Computed properties of HfTaWC3 (C2/c)

HfTaWC3 was modelled from HfTaMoC3 (Imm2; itself made from TaC by substitution) by rearranging the Hf and Ta atoms into a pattern of space group C2/c, then replacing Mo by W.

PBE: plane-wave DFT (GPAW), gave the structure
PET-MAD-S 1.6: machine-learned potential, relaxed for itself

Computing times, on virtual CPUs of a shared server
Method | k-points | One run
PBE (GPAW) | 6×6×6 | 3.2 min on 6 CPUs
revTPSS (VASP) | 6×6×6 | not given
PET-MAD-S 1.6 | n/a | under 1 s on 1 CPU
One run is the wall time to compute the 12-atom cell from scratch, at fixed geometry with those k-points, plus any analysis of its bands, orbitals and charges, which differs between methods.

The density of states is a broadened average over interpolated bands, and can be 20% or more from the value at the Fermi level itself. The formation energy's elemental references include diamond-cubic C.

The crystal is monoclinic (C2/c). Its primitive cell in extended XYZ format, in Å:
12
Lattice="0 -5.508 -0.0027 0 1.8409 5.1804 -4.7644 2.754 0.0013" pbc="T T T"
C -0.016 -0.032 3.901
C -0.016 -3.635 1.277
C -3.143 0.04 3.868
C -3.143 1.801 1.312
C -1.579 -2.75 3.883
C -1.579 -0.917 1.294
W -1.593 0.92 2.59
W -1.565 -2.754 -0.001
Hf -4.739 -2.754 -0.001
Hf -3.184 -1.834 2.589
Ta -0.018 -1.834 2.589
Ta -3.14 0 0

Property | PBE | PET-MAD-S 1.6
Formation energy (eV/atom) | −0.511 | −0.574
Volume per atom (Å³) | 11.33 | 11.17
Density of states within 0.4 eV of E_F (states/eV per atom) | 0.35 | n/a

It has no band gap in PBE, and the states at the Fermi level are mainly W d and Ta d.

At 0 K, PET-MAD-S 1.6 finds it unstable, with imaginary vibration at the zone centre (down to 139i cm⁻¹).